Relaxed structures: WSiC2

One point defect at a time was put into WSiC2: C vacancy (3-fold site); C vacancy (4-fold site); Si vacancy. The perfect cell has 28 atoms. Its lattice was held, and the atoms relaxed.

A neutral C vacancy (3-fold site) in WSiC2 (R3m), 28-atom cell, relaxed in PBEsol (VASP):
{"group": "R3", "cell": {"a": 8.173, "c": 16.754}, "sites": [["C", "3a", 0, 0, 0.4949], ["C", "9b", 0.0443, 0.8122, 0.6747], ["C", "9b", 0.0556, 0.8197, 0.1651], ["C", "9b", 0.1431, 0.4353, 0.0091], ["C", "9b", 0.1464, 0.4314, 0.4887], ["Si", "3a", 0, 0, 0.3803], ["Si", "9b", 0.0474, 0.8149, 0.011], ["Si", "9b", 0.1421, 0.4294, 0.3771], ["W", "3a", 0, 0, 0.899], ["W", "9b", 0.0531, 0.8044, 0.5484], ["W", "9b", 0.1415, 0.4136, 0.8821]]}

A neutral C vacancy (4-fold site) in WSiC2 (R3m), 28-atom cell, relaxed in PBEsol (VASP):
{"group": "R3", "cell": {"a": 8.173, "c": 16.754}, "sites": [["C", "3a", 0, 0, 0.7202], ["C", "9b", 0.0353, 0.7818, 0.8715], ["C", "9b", 0.0469, 0.8087, 0.3885], ["C", "9b", 0.1352, 0.4203, 0.72], ["C", "9b", 0.1441, 0.4293, 0.2064], ["Si", "3a", 0, 0, 0.0554], ["Si", "9b", 0.0461, 0.8089, 0.7569], ["Si", "9b", 0.1444, 0.4309, 0.0904], ["W", "3a", 0, 0, 0.5915], ["W", "9b", 0.048, 0.8365, 0.2657], ["W", "9b", 0.1415, 0.4469, 0.5935]]}

A neutral Si vacancy in WSiC2 (R3m), 28-atom cell, relaxed in PBEsol (VASP):
{"group": "R3", "cell": {"a": 8.173, "c": 16.754}, "sites": [["C", "3a", 0, 0, 0.4401], ["C", "3a", 0, 0, 0.9358], ["C", "9b", 0.0423, 0.8063, 0.1026], ["C", "9b", 0.0667, 0.8057, 0.5857], ["C", "9b", 0.1175, 0.3977, 0.4232], ["C", "9b", 0.1391, 0.4332, 0.916], ["Si", "9b", 0.0471, 0.8069, 0.47], ["Si", "9b", 0.1417, 0.4307, 0.8028], ["W", "3a", 0, 0, 0.3127], ["W", "9b", 0.0623, 0.8124, 0.9761], ["W", "9b", 0.1601, 0.4356, 0.3101]]}
